Trigonal AuCoSn2 from first principles

AuCoSn2 was built from AuCuSn2 (P3m1; itself made from AuSn by substitution) by replacing Cu by Co.

Method
We optimised the atoms and lattice with plane-wave r2SCAN in VASP, keeping the symmetry. We then ran optB88-vdW (VASP) on the result. For comparison we relaxed it with PBEsol (GPAW) and the machine-learned potential PET-OMat-S.

Computing times, on virtual CPUs of a shared Intel Xeon server
Method | k-points | One run
r2SCAN (VASP) | 9×9×2 | not given
PBEsol (GPAW) | 9×9×2 | 1.8 min on 8 CPUs
optB88-vdW (VASP) | 9×9×2 | not given
SCAN (VASP) | 9×9×2 | not given
PET-OMat-S | n/a | under 1 s on 1 CPU
One run is the wall time to compute the 12-atom cell from scratch, at fixed geometry with those k-points, plus any analysis of its bands, orbitals and charges, which differs between methods.

The properties listed below are for a state with no moment on Co. The density of states is a broadened average over interpolated bands, and can be 20% or more from the value at the Fermi level itself.

Properties
Method | Formation energy (eV/atom) | Volume per atom (Å³) | Bulk modulus (GPa) | Density of states within 0.4 eV of E_F (states/eV per atom)
r2SCAN | −0.027 | 19.44 | n/a | 0.62
PBEsol | −0.170 | 19.10 | n/a | 0.66
PET-OMat-S | −0.123 | 20.09 | 90 | n/a
optB88-vdW | n/a | n/a | n/a | 0.67

It has no band gap in r2SCAN, and the states at the Fermi level are mainly Co d.

Stability
At 0 K, PET-OMat-S finds no imaginary vibration in a supercell of 48 atoms.

Structure
The crystal is trigonal (P3m1). Its primitive cell in POSCAR format:
AuCoSn2
1.0
0 3.5556 2.0528
0 -3.5556 2.0528
15.9783 0 0
Co Sn Au
3 6 3
Direct
0 0 0.9939
0 0 0.3281
0 0 0.8446
0.6667 0.3333 0.2596
0.3333 0.6667 0.0614
0.6667 0.3333 0.5855
0.3333 0.6667 0.3946
0.6667 0.3333 0.9197
0.3333 0.6667 0.7794
0 0 0.1614
0 0 0.4929
0 0 0.6788